Relaxed structures: PtIn2

In PtIn2, one In atom in 16 was replaced by Cr, Ru or Pd. All runs used one cell of 24 atoms, in which the atoms and the lattice relaxed.

Cr substituting for In in PtIn2 (Fm-3m), 1 in 16, relaxed in r2SCAN (VASP) (doubtful: a missing or small moment may come from starting with too little spin, or none):
{"group": "F-43m", "cell": {"a": 12.744}, "sites": [["Cr", "4a", 0, 0, 0], ["In", "4b", 0, 0, 0.5], ["In", "4c", 0.25, 0.25, 0.25], ["In", "4d", 0.25, 0.25, 0.75], ["In", "24f", 0, 0, 0.2495], ["In", "24g", 0.0038, 0.25, 0.25], ["Pt", "16e", 0.1166, 0.1166, 0.1166], ["Pt", "16e", 0.1251, 0.1251, 0.6251]]}

Cr substituting for In in PtIn2 (Fm-3m), 1 in 16, relaxed in PBEsol (Quantum ESPRESSO) (doubtful: a missing or small moment may come from starting with too little spin, or none):
{"group": "F-43m", "cell": {"a": 12.647}, "sites": [["Cr", "4a", 0, 0, 0], ["In", "4b", 0, 0, 0.5], ["In", "4c", 0.25, 0.25, 0.25], ["In", "4d", 0.25, 0.25, 0.75], ["In", "24f", 0, 0, 0.2486], ["In", "24g", 0.0037, 0.25, 0.25], ["Pt", "16e", 0.1174, 0.1174, 0.1174], ["Pt", "16e", 0.125, 0.125, 0.625]]}

Ru substituting for In in PtIn2 (Fm-3m), 1 in 16, relaxed in r2SCAN (VASP):
{"group": "F-43m", "cell": {"a": 12.747}, "sites": [["In", "4b", 0, 0, 0.5], ["In", "4c", 0.25, 0.25, 0.25], ["In", "4d", 0.25, 0.25, 0.75], ["In", "24f", 0, 0, 0.2455], ["In", "24g", 0.0026, 0.25, 0.25], ["Pt", "16e", 0.1217, 0.1217, 0.1217], ["Pt", "16e", 0.1248, 0.1248, 0.6248], ["Ru", "4a", 0, 0, 0]]}

Ru substituting for In in PtIn2 (Fm-3m), 1 in 16, relaxed in PBEsol (Quantum ESPRESSO):
{"group": "F-43m", "cell": {"a": 12.65}, "sites": [["In", "4b", 0, 0, 0.5], ["In", "4c", 0.25, 0.25, 0.25], ["In", "4d", 0.25, 0.25, 0.75], ["In", "24f", 0, 0, 0.2454], ["In", "24g", 0.0026, 0.25, 0.25], ["Pt", "16e", 0.1218, 0.1218, 0.1218], ["Pt", "16e", 0.1249, 0.1249, 0.6249], ["Ru", "4a", 0, 0, 0]]}

Pd substituting for In in PtIn2 (Fm-3m), 1 in 16, relaxed in r2SCAN (VASP):
{"group": "F-43m", "cell": {"a": 12.769}, "sites": [["In", "4b", 0, 0, 0.5], ["In", "4c", 0.25, 0.25, 0.25], ["In", "4d", 0.25, 0.25, 0.75], ["In", "24f", 0, 0, 0.2443], ["In", "24g", 0.0006, 0.25, 0.75], ["Pd", "4a", 0, 0, 0], ["Pt", "16e", 0.1246, 0.1246, 0.6246], ["Pt", "16e", 0.1258, 0.1258, 0.1258]]}

Pd substituting for In in PtIn2 (Fm-3m), 1 in 16, relaxed in PBEsol (Quantum ESPRESSO):
{"group": "F-43m", "cell": {"a": 12.67}, "sites": [["In", "4b", 0, 0, 0.5], ["In", "4c", 0.25, 0.25, 0.25], ["In", "4d", 0.25, 0.25, 0.75], ["In", "24f", 0, 0, 0.244], ["In", "24g", 0.0005, 0.25, 0.75], ["Pd", "4a", 0, 0, 0], ["Pt", "16e", 0.1246, 0.1246, 0.6246], ["Pt", "16e", 0.1257, 0.1257, 0.1257]]}
